Relaxed structures: Sr2ScTaO6

Shear strain was applied to Sr2ScTaO6 between [110] and [001]. The strain is the decrease of the right angle between them, in hundredths of a radian. Indices refer to the conventional cell of the ordered crystal (P4/mmm). Only the atoms relaxed in the strained cells.

Sr2ScTaO6 (P4/mmm), unstable to distortion according to a learned potential, relaxed in PBE (Quantum ESPRESSO):
{"group": "P4/mmm", "cell": {"a": 4.06, "c": 8.212}, "sites": [["O", "2e", 0, 0.5, 0.5], ["O", "2f", 0, 0.5, 0], ["O", "2h", 0.5, 0.5, 0.2626], ["Sc", "1c", 0.5, 0.5, 0], ["Sr", "2g", 0, 0, 0.22], ["Ta", "1d", 0.5, 0.5, 0.5]]}

Sr2ScTaO6 (P4/mmm), +1.8% shear strain between [110] and [001], relaxed in PBE (Quantum ESPRESSO):
{"group": "C2/m", "cell": {"a": 5.741, "b": 5.741, "c": 8.212, "beta": 91.03}, "sites": [["O", "4e", 0.25, 0.25, 0], ["O", "4f", 0.25, 0.25, 0.5], ["O", "4i", 0.0036, 0.5, 0.7374], ["Sc", "2b", 0, 0.5, 0], ["Sr", "4i", 0.0052, 0, 0.2199], ["Ta", "2d", 0, 0.5, 0.5]]}

Sr2ScTaO6 (P4/mmm), +3.6% shear strain between [110] and [001], relaxed in PBE (Quantum ESPRESSO):
{"group": "C2/m", "cell": {"a": 5.742, "b": 5.741, "c": 8.213, "beta": 92.06}, "sites": [["O", "4e", 0.25, 0.25, 0], ["O", "4f", 0.25, 0.25, 0.5], ["O", "4i", 0.0069, 0.5, 0.7374], ["Sc", "2b", 0, 0.5, 0], ["Sr", "4i", 0.0098, 0, 0.2198], ["Ta", "2d", 0, 0.5, 0.5]]}

Sr2ScTaO6 (P4/mmm), +5.4% shear strain between [110] and [001], relaxed in PBE (Quantum ESPRESSO):
{"group": "C2/m", "cell": {"a": 5.743, "b": 5.741, "c": 8.215, "beta": 93.09}, "sites": [["O", "4e", 0.25, 0.25, 0], ["O", "4f", 0.25, 0.25, 0.5], ["O", "4i", 0.0098, 0.5, 0.7375], ["Sc", "2b", 0, 0.5, 0], ["Sr", "4i", 0.0137, 0, 0.2195], ["Ta", "2d", 0, 0.5, 0.5]]}
